Cubic Sr8RuPt3 from first principles

Sr8RuPt3 was built from Sr2Ir (Fm-3m) by replacing 25% of the Ir by Ru in an ordered pattern, then replacing Ir by Pt.

The geometry is from PBEsol (our DFT code, 420 eV cutoff) under symmetry constraints. Values from the hybrid HSE06 (our DFT code) and the machine-learned potential MACE-MPA-0 follow a separate relaxation.

Computing times, on virtual CPUs of a shared AMD EPYC server
Method | k-points | One run
PBEsol (our DFT code) | 5×5×5 | 17 s on 1 CPU
TM (VASP) | 5×5×5 | not given
r2SCAN (our DFT code) | 5×5×5 | 28 s on 1 CPU
HISS (our DFT code) | 5×5×5 | 48 s on 8 CPUs
HSE06 (our DFT code) | 5×5×5 | 87 s on 8 CPUs
MACE-MPA-0 | n/a | under 1 s on 1 CPU
PBEsol+DMFT (w2dynamics) | 6×6×6 | not given
One run is the wall time to compute the 12-atom cell from scratch, at fixed geometry with those k-points, plus any analysis of its bands, orbitals and charges, which differs between methods. DMFT's k-points and times are for primitive cells, which can have fewer atoms, and one run covers its bands and all the iterations of its loop.

HSE06 tends to make a metal's bands too wide and its moments too large, so a GGA is often nearer to measurement. The density of states is a broadened average over interpolated bands, and can be 20% or more from the value at the Fermi level itself.

Formation energy (eV/atom): PBEsol gives −0.299, HSE06 gives −0.345, MACE-MPA-0 gives −0.394
Volume per atom (Å³): PBEsol gives 31.65, HSE06 gives 33.55, MACE-MPA-0 gives 34.11
Bulk modulus (GPa): PBEsol gives 36, HSE06 gives 33, MACE-MPA-0 gives 31
Density of states within 0.4 eV of E_F (states/eV per atom): PBEsol gives 0.71, HSE06 gives 0.56
Shear modulus (GPa): PBEsol gives 14, HSE06 gives 13, MACE-MPA-0 gives 13

It has no band gap in PBEsol. It has none in HISS or HSE06 either. TM in the program VASP disagrees on the formation energy, giving −0.156 eV/atom. Dynamical mean-field theory (PBEsol+DMFT in w2dynamics; U = 4.7 eV and J = 0.62 eV on Ru d) describes the paramagnet at 600 K. Such results depend on U and J. The paramagnet is a Fermi liquid. It has a mass enhancement of 1.2 and no large unscreened d moment.

At 0 K, PBEsol finds it unstable, with imaginary vibration at the zone centre (down to 28i cm⁻¹).

The crystal is cubic (Pm-3m). Its primitive cell in POSCAR format:
Sr8RuPt3
1.0
-4.1811 -5.913 0
4.1811 -2.9565 -5.1208
4.1811 -2.9565 5.1208
Sr Ru Pt
8 1 3
Direct
0.7528 0.2472 0.2472
0.7528 0.7528 0.7528
0.2472 0.2472 0.7528
0.2472 0.7528 0.2472
0.2472 0.7528 0.7528
0.2472 0.2472 0.2472
0.7528 0.7528 0.2472
0.7528 0.2472 0.7528
0 0 0
0 0.5 0.5
0.5 0 0.5
0.5 0.5 0